Computed properties of InGa7Al2As10 (Pm)

This crystal was built from In4AlAs5 (R3m; itself made from InAs by substitution) by replacing 87.5% of the In by Ga in an ordered pattern.

How was it computed?
We optimised the atoms and lattice with plane-wave PBE in VASP, keeping the symmetry. We then ran the hybrid PBE0 (VASP) on the result. For comparison we relaxed it with the machine-learned potential PET-OMat-S.

Computing times, on virtual CPUs of a shared server
Method | k-points | One run
PBE (VASP) | 5×3×1 | 5 min on 2 CPUs
PBE0 (VASP) | 3×2×1 | 13 min on 6 CPUs
PET-OMat-S | n/a | under 1 s on 1 CPU
One run is the wall time to compute the 20-atom cell from scratch, at fixed geometry with those k-points, plus any analysis of its bands, orbitals and charges, which differs between methods.

Where are the atoms?
The crystal is monoclinic (Pm). Its primitive cell in fractional coordinates:
a, b, c = 4.104, 7.082, 16.846 Å; α, β, γ = 97.99°, 90°, 90°
Al 0.5 0.0497 0.6502
Al 0 0.5504 0.647
As 0 0.9849 0.9969
As 0.5 0.5113 0.993
As 0.5 0.8998 0.1999
As 0 0.4024 0.209
As 0 0.8024 0.4012
As 0.5 0.2989 0.4037
As 0 0.1999 0.6023
As 0.5 0.7012 0.5995
As 0.5 0.0995 0.7994
As 0 0.5996 0.7952
Ga 0.5 0.8492 0.0493
Ga 0 0.7535 0.252
Ga 0.5 0.2481 0.2547
Ga 0 0.1502 0.4531
Ga 0.5 0.6508 0.4499
Ga 0 0.947 0.848
Ga 0.5 0.4516 0.8449
In 0 0.3497 0.0507

What does the calculation predict?
Method | Band gap (eV) | Formation energy (eV/atom) | Volume per atom (Å³) | Bulk modulus (GPa)
PBE | 0.15 | −0.349 | 24.24 | n/a
PBE0 | 1.70 | n/a | n/a | n/a
PET-OMat-S | n/a | −0.342 | 24.33 | 59

The PBE gap is so narrow that the bands may be crossed or inverted. The tight-binding model GFN1-xTB has no result, as it failed a test of convergence.

What is known of its stability?
At 0 K, PET-OMat-S finds no imaginary vibration in a supercell of 40 atoms. Its PBE energy of mixing from In4AlAs5 and Ga4AlAs5 in the Cm structure is +7 meV/atom.